Relaxed structures: Sr2BiNbO6

Hydrostatic pressure was applied to Sr2BiNbO6. The atoms and the lattice relaxed at each pressure.

Sr2BiNbO6 (Pmm2), at 4 GPa, relaxed in PBEsol (VASP):
{"group": "Pmm2", "cell": {"a": 3.96, "b": 7.665, "c": 5.163}, "sites": [["Bi", "1a", 0, 0, 0.8588], ["Nb", "1b", 0, 0.5, 0.8604], ["O", "1a", 0, 0, 0.4306], ["O", "1b", 0, 0.5, 0.5019], ["O", "1c", 0.5, 0, 0.031], ["O", "1d", 0.5, 0.5, 0.9058], ["O", "2g", 0, 0.2823, 0.0281], ["Sr", "2h", 0.5, 0.2408, 0.3176]]}

Sr2BiNbO6 (Pmm2), at 8 GPa, relaxed in PBEsol (VASP):
{"group": "Pmm2", "cell": {"a": 4.014, "b": 7.812, "c": 4.723}, "sites": [["Bi", "1a", 0, 0, 0.8705], ["Nb", "1b", 0, 0.5, 0.871], ["O", "1a", 0, 0, 0.3996], ["O", "1b", 0, 0.5, 0.4816], ["O", "1c", 0.5, 0, 0.0232], ["O", "1d", 0.5, 0.5, 0.9234], ["O", "2g", 0, 0.279, 0.0225], ["Sr", "2h", 0.5, 0.2398, 0.3329]]}

Sr2BiNbO6 (Pmm2), at 12 GPa, relaxed in PBEsol (VASP):
{"group": "Pmm2", "cell": {"a": 4.011, "b": 7.809, "c": 4.552}, "sites": [["Bi", "1a", 0, 0, 0.8741], ["Nb", "1b", 0, 0.5, 0.8744], ["O", "1a", 0, 0, 0.3868], ["O", "1b", 0, 0.5, 0.4696], ["O", "1c", 0.5, 0, 0.0213], ["O", "1d", 0.5, 0.5, 0.9228], ["O", "2g", 0, 0.2773, 0.0204], ["Sr", "2h", 0.5, 0.2395, 0.3451]]}
